Orthorhombic Ta2TiVO8 from first principles

Ta2TiVO8 was derived from W2TiVO8 (Cmmm; itself made from TiO2 by substitution) by replacing W by Ta.

We optimised the atoms and lattice with plane-wave r2SCAN in our DFT code, keeping the symmetry. For comparison we relaxed it with PBEsol (our DFT code).

Computing times, on virtual CPUs of a shared AMD EPYC server
Method | k-points | One run
r2SCAN (our DFT code) | 7×7×6 | 2.1 min on 1 CPU
r2SCAN (VASP) | 7×7×6 | not given
PBEsol (our DFT code) | 7×7×6 | 80 s on 1 CPU
r2SCAN-L (VASP) | 7×7×6 | not given
r2SCAN (our DFT code, second run) | 7×7×6 | 2.8 min on 2 CPUs
HSE06 (our DFT code) | 7×7×6 | 58 s on 12 CPUs
HISS (our DFT code) | 7×7×6 | 92 s on 8 CPUs
One run is the wall time to compute the 12-atom cell from scratch, at fixed geometry with those k-points, plus any analysis of its bands, orbitals and charges, which differs between methods.

r2SCAN tends to overstate a metal's moments. r2SCAN often misses the gap of magnetic compounds like this one. The density of states is a broadened average over interpolated bands, and can be 20% or more from the value at the Fermi level itself. Bulk Ta2TiVO8 was computed with parallel spins. At its relaxed geometry under PBEsol, the lower of two antiparallel starts ends within 15 meV per magnetic atom, so the true order is left open. That test may not hold for r2SCAN, which finds much larger moments.

Formation energy (eV/atom): r2SCAN gives −3.035, PBEsol gives −2.788
Spin moment per atom (μB): r2SCAN gives 0.25, PBEsol gives 0.22
Volume per atom (Å³): r2SCAN gives 11.19, PBEsol gives 10.99
Density of states within 0.4 eV of E_F (states/eV per atom): r2SCAN gives 0.35, PBEsol gives 0.45

It has no band gap in r2SCAN, and the states at the Fermi level are mainly V d and Ta d. PBEsol+DMFT in the program w2dynamics has no result, as it moved more charge than its fixed density allows.

At 0 K, the machine-learned potential PET-OMat-S finds it unstable, with imaginary vibration in a supercell of 48 atoms (down to 42i cm⁻¹).

The crystal is orthorhombic (Cmmm). Its primitive cell in POSCAR format:
Ta2TiVO8
1.0
3.2866 -3.349 0
3.2866 3.349 0
0 0 6.0993
O Ti V Ta
8 1 1 2
Direct
0.3041 0.6959 0
0.7997 0.7997 0.7619
0.2003 0.2003 0.7619
0.6959 0.3041 0
0.3081 0.6919 0.5
0.7997 0.7997 0.2381
0.2003 0.2003 0.2381
0.6919 0.3081 0.5
0 0 0
0 0 0.5
0.5 0.5 0.7487
0.5 0.5 0.2513